Relaxed structures: Ti5CuAl4

One point defect at a time was put into Ti5CuAl4: Al vacancy (site 1 of 2); Cu-on-Ti antisite (site 2 of 3); Cu vacancy. The perfect cell has 40 atoms. Its lattice was held, and the atoms relaxed.

Ti5CuAl4 (P4/mmm), relaxed in r2SCAN+rVV10:
{"group": "P4/mmm", "cell": {"a": 2.804, "c": 19.77}, "sites": [["Al", "2h", 0.5, 0.5, 0.103], ["Al", "2h", 0.5, 0.5, 0.3083], ["Cu", "1d", 0.5, 0.5, 0.5], ["Ti", "1a", 0, 0, 0], ["Ti", "2g", 0, 0, 0.206], ["Ti", "2g", 0, 0, 0.4088]]}

A neutral Al vacancy (site 1 of 2) in Ti5CuAl4 (P4/mmm), 40-atom cell, relaxed in r2SCAN:
{"group": "I4mm", "cell": {"a": 5.618, "c": 39.633}, "sites": [["Al", "2a", 0, 0, 0.0963], ["Al", "2a", 0, 0, 0.1999], ["Al", "2a", 0, 0, 0.4026], ["Al", "2a", 0, 0, 0.5964], ["Al", "2a", 0, 0, 0.6994], ["Al", "2a", 0, 0, 0.8014], ["Al", "2a", 0, 0, 0.9032], ["Al", "4b", 0, 0.5, 0.0963], ["Al", "4b", 0, 0.5, 0.1996], ["Al", "4b", 0, 0.5, 0.3014], ["Al", "4b", 0, 0.5, 0.403], ["Cu", "2a", 0, 0, 0.4998], ["Cu", "2a", 0, 0, 0.9997], ["Cu", "4b", 0, 0.5, 0.4995], ["Ti", "8c", 0.2488, 0.2488, 0.852], ["Ti", "8c", 0.2491, 0.2491, 0.7507], ["Ti", "8c", 0.2495, 0.2495, 0.1481], ["Ti", "8c", 0.2498, 0.2498, 0.4535], ["Ti", "8c", 0.2499, 0.2499, 0.0456]]}

A neutral Al vacancy (site 1 of 2) in Ti5CuAl4 (P4/mmm), 40-atom cell, relaxed in PBEsol:
{"group": "I4mm", "cell": {"a": 5.581, "c": 39.417}, "sites": [["Al", "2a", 0, 0, 0.0963], ["Al", "2a", 0, 0, 0.1999], ["Al", "2a", 0, 0, 0.4027], ["Al", "2a", 0, 0, 0.5964], ["Al", "2a", 0, 0, 0.6996], ["Al", "2a", 0, 0, 0.8014], ["Al", "2a", 0, 0, 0.9032], ["Al", "4b", 0, 0.5, 0.0963], ["Al", "4b", 0, 0.5, 0.1996], ["Al", "4b", 0, 0.5, 0.3015], ["Al", "4b", 0, 0.5, 0.403], ["Cu", "2a", 0, 0, 0.4998], ["Cu", "2a", 0, 0, 0.9997], ["Cu", "4b", 0, 0.5, 0.4995], ["Ti", "8c", 0.2491, 0.2491, 0.852], ["Ti", "8c", 0.2495, 0.2495, 0.1481], ["Ti", "8c", 0.2496, 0.2496, 0.7508], ["Ti", "8c", 0.2498, 0.2498, 0.4536], ["Ti", "8c", 0.2499, 0.2499, 0.0455]]}

A neutral Al vacancy (site 1 of 2) in Ti5CuAl4 (P4/mmm), 40-atom cell, relaxed in r2SCAN+rVV10:
{"group": "I4mm", "cell": {"a": 5.607, "c": 39.54}, "sites": [["Al", "2a", 0, 0, 0.0962], ["Al", "2a", 0, 0, 0.1999], ["Al", "2a", 0, 0, 0.4027], ["Al", "2a", 0, 0, 0.5963], ["Al", "2a", 0, 0, 0.6995], ["Al", "2a", 0, 0, 0.8014], ["Al", "2a", 0, 0, 0.9033], ["Al", "4b", 0, 0.5, 0.0963], ["Al", "4b", 0, 0.5, 0.1996], ["Al", "4b", 0, 0.5, 0.3015], ["Al", "4b", 0, 0.5, 0.4031], ["Cu", "2a", 0, 0, 0.4998], ["Cu", "2a", 0, 0, 0.9997], ["Cu", "4b", 0, 0.5, 0.4995], ["Ti", "8c", 0.249, 0.249, 0.852], ["Ti", "8c", 0.2493, 0.2493, 0.7508], ["Ti", "8c", 0.2495, 0.2495, 0.1481], ["Ti", "8c", 0.2498, 0.2498, 0.4536], ["Ti", "8c", 0.2499, 0.2499, 0.0455]]}

A neutral Cu-on-Ti antisite (site 2 of 3) in Ti5CuAl4 (P4/mmm), 40-atom cell, relaxed in r2SCAN:
{"group": "I4mm", "cell": {"a": 5.618, "c": 39.633}, "sites": [["Al", "8c", 0.2454, 0.2454, 0.1527], ["Al", "8c", 0.2471, 0.2471, 0.0528], ["Al", "8c", 0.2499, 0.2499, 0.346], ["Al", "8c", 0.2499, 0.2499, 0.4492], ["Cu", "2a", 0, 0, 0.1017], ["Cu", "8c", 0.2485, 0.2485, 0.7493], ["Ti", "2a", 0, 0, 0.2054], ["Ti", "2a", 0, 0, 0.2955], ["Ti", "2a", 0, 0, 0.398], ["Ti", "2a", 0, 0, 0.5], ["Ti", "2a", 0, 0, 0.6033], ["Ti", "2a", 0, 0, 0.7043], ["Ti", "2a", 0, 0, 0.7955], ["Ti", "2a", 0, 0, 0.8981], ["Ti", "2a", 0, 0, 0.9995], ["Ti", "4b", 0, 0.5, 0.0028], ["Ti", "4b", 0, 0.5, 0.1027], ["Ti", "4b", 0, 0.5, 0.2018], ["Ti", "4b", 0, 0.5, 0.2953], ["Ti", "4b", 0, 0.5, 0.3968]]}

A neutral Cu-on-Ti antisite (site 2 of 3) in Ti5CuAl4 (P4/mmm), 40-atom cell, relaxed in PBEsol:
{"group": "I4mm", "cell": {"a": 5.581, "c": 39.417}, "sites": [["Al", "8c", 0.2458, 0.2458, 0.1528], ["Al", "8c", 0.2472, 0.2472, 0.0528], ["Al", "8c", 0.2499, 0.2499, 0.3459], ["Al", "8c", 0.25, 0.25, 0.4492], ["Cu", "2a", 0, 0, 0.102], ["Cu", "8c", 0.2486, 0.2486, 0.7494], ["Ti", "2a", 0, 0, 0.2053], ["Ti", "2a", 0, 0, 0.2953], ["Ti", "2a", 0, 0, 0.3979], ["Ti", "2a", 0, 0, 0.4999], ["Ti", "2a", 0, 0, 0.6034], ["Ti", "2a", 0, 0, 0.7043], ["Ti", "2a", 0, 0, 0.7953], ["Ti", "2a", 0, 0, 0.898], ["Ti", "2a", 0, 0, 0.9994], ["Ti", "4b", 0, 0.5, 0.0028], ["Ti", "4b", 0, 0.5, 0.1027], ["Ti", "4b", 0, 0.5, 0.2022], ["Ti", "4b", 0, 0.5, 0.2952], ["Ti", "4b", 0, 0.5, 0.3966]]}

A neutral Cu-on-Ti antisite (site 2 of 3) in Ti5CuAl4 (P4/mmm), 40-atom cell, relaxed in r2SCAN+rVV10:
{"group": "I4mm", "cell": {"a": 5.607, "c": 39.54}, "sites": [["Al", "8c", 0.2454, 0.2454, 0.1528], ["Al", "8c", 0.247, 0.247, 0.0529], ["Al", "8c", 0.2499, 0.2499, 0.3459], ["Al", "8c", 0.2499, 0.2499, 0.4492], ["Cu", "2a", 0, 0, 0.1019], ["Cu", "8c", 0.2485, 0.2485, 0.7493], ["Ti", "2a", 0, 0, 0.2055], ["Ti", "2a", 0, 0, 0.2953], ["Ti", "2a", 0, 0, 0.3979], ["Ti", "2a", 0, 0, 0.5], ["Ti", "2a", 0, 0, 0.6034], ["Ti", "2a", 0, 0, 0.7043], ["Ti", "2a", 0, 0, 0.7954], ["Ti", "2a", 0, 0, 0.898], ["Ti", "2a", 0, 0, 0.9995], ["Ti", "4b", 0, 0.5, 0.0028], ["Ti", "4b", 0, 0.5, 0.1027], ["Ti", "4b", 0, 0.5, 0.2019], ["Ti", "4b", 0, 0.5, 0.2951], ["Ti", "4b", 0, 0.5, 0.3967]]}

A neutral Cu vacancy in Ti5CuAl4 (P4/mmm), 40-atom cell, relaxed in r2SCAN:
{"group": "I4/mmm", "cell": {"a": 5.618, "c": 39.633}, "sites": [["Al", "4e", 0, 0, 0.0949], ["Al", "4e", 0, 0, 0.1981], ["Al", "4e", 0, 0, 0.3018], ["Al", "4e", 0, 0, 0.4052], ["Al", "8g", 0, 0.5, 0.0949], ["Al", "8g", 0, 0.5, 0.1981], ["Cu", "2a", 0, 0, 0], ["Cu", "4c", 0, 0.5, 0], ["Ti", "8f", 0.25, 0.25, 0.25], ["Ti", "16m", 0.2497, 0.2497, 0.4553], ["Ti", "16m", 0.2498, 0.2498, 0.3537]]}

A neutral Cu vacancy in Ti5CuAl4 (P4/mmm), 40-atom cell, relaxed in PBEsol:
{"group": "I4/mmm", "cell": {"a": 5.581, "c": 39.417}, "sites": [["Al", "4e", 0, 0, 0.0947], ["Al", "4e", 0, 0, 0.1981], ["Al", "4e", 0, 0, 0.3019], ["Al", "4e", 0, 0, 0.4052], ["Al", "8g", 0, 0.5, 0.0947], ["Al", "8g", 0, 0.5, 0.1981], ["Cu", "2a", 0, 0, 0], ["Cu", "4c", 0, 0.5, 0], ["Ti", "8f", 0.25, 0.25, 0.25], ["Ti", "16m", 0.2489, 0.2489, 0.4555], ["Ti", "16m", 0.2498, 0.2498, 0.3538]]}

A neutral Cu vacancy in Ti5CuAl4 (P4/mmm), 40-atom cell, relaxed in r2SCAN+rVV10:
{"group": "I4/mmm", "cell": {"a": 5.607, "c": 39.54}, "sites": [["Al", "4e", 0, 0, 0.0948], ["Al", "4e", 0, 0, 0.1981], ["Al", "4e", 0, 0, 0.3019], ["Al", "4e", 0, 0, 0.4053], ["Al", "8g", 0, 0.5, 0.0948], ["Al", "8g", 0, 0.5, 0.1981], ["Cu", "2a", 0, 0, 0], ["Cu", "4c", 0, 0.5, 0], ["Ti", "8f", 0.25, 0.25, 0.25], ["Ti", "16m", 0.2494, 0.2494, 0.4555], ["Ti", "16m", 0.2498, 0.2498, 0.3538]]}
